Relaxed structures: Mg2Ge

In Mg2Ge, every Ge atom was replaced by Si or Sn. Each began in the structure of Mg2Ge, and the atoms and the lattice relaxed within its symmetry.

Mg2Si (Fm-3m), held on the lattice of Mg2Ge, relaxed in PBEsol (Quantum ESPRESSO):
{"group": "Fm-3m", "cell": {"a": 6.36}, "sites": [["Mg", "8c", 0.25, 0.25, 0.25], ["Si", "4a", 0, 0, 0]]}
